Crystal record: NbSnS4 (Pmmn)

This crystal was modelled from WSnS4 (Pmmn; itself made from WS2 by substitution) by replacing W by Nb.

How was it computed?
The geometry is from r2SCAN+D3(BJ) (VASP, 450 eV cutoff) under symmetry constraints. Single-point runs followed with the hybrid HSE06+D3(BJ) (VASP). Values from rev-vdW-DF2 (VASP) follow a separate relaxation.

Computing times, on virtual CPUs of a shared Intel Xeon server
Method | k-points | One run
r2SCAN+D3(BJ) (VASP) | 10×3×5 | 2.9 min on 4 CPUs
rev-vdW-DF2 (VASP) | 10×3×5 | 2.2 min on 6 CPUs
r2SCAN-L (VASP) | 10×3×5 | 2.2 min on 4 CPUs
r2SCAN (VASP) | 10×3×5 | 6.5 min on 2 CPUs
HSE06+D3(BJ) (VASP) | 10×4×6 | 77 min on 16 CPUs
One run is the wall time to compute the 12-atom cell from scratch, at fixed geometry with those k-points, plus any analysis of its bands, orbitals and charges, which differs between methods. HSE06+D3(BJ) (VASP) takes its exact exchange from every second k-point along each axis.

A machine-learned potential finds that this structure, once disturbed, distorts and gains at least 28 meV per atom. The formation energy's elemental references include the S8 molecule. HSE06+D3(BJ) tends to make a metal's bands too wide and its moments too large, so a GGA is often nearer to measurement. The density of states is a broadened average over interpolated bands, and can be 20% or more from the value at the Fermi level itself.

What does the calculation predict?
Method | Formation energy (eV/atom) | Volume per atom (Å³) | Density of states within 0.4 eV of E_F (states/eV per atom)
r2SCAN+D3(BJ) | −0.663 | 21.56 | 0.36
HSE06+D3(BJ) | n/a | n/a | 0.26
rev-vdW-DF2 | −0.633 | 21.48 | 0.51

It has no band gap in r2SCAN+D3(BJ), and the states at the Fermi level are mainly Nb d. It has none in HSE06+D3(BJ) either.

Where are the atoms?
The crystal is orthorhombic (Pmmn). Its primitive cell in POSCAR format:
NbSnS4
1.0
3.475 0 0
0 12.1351 0
0 0 6.1344
S Sn Nb
8 2 2
Direct
0.5 0.3724 0.5598
0.5 0.87 0.8952
0.5 0.6276 0.5598
0.5 0.13 0.8952
0 0.37 0.1048
0 0.8724 0.4402
0 0.63 0.1048
0 0.1276 0.4402
0.5 0.5 0.9189
0 0 0.0811
0.5 0 0.5835
0 0.5 0.4165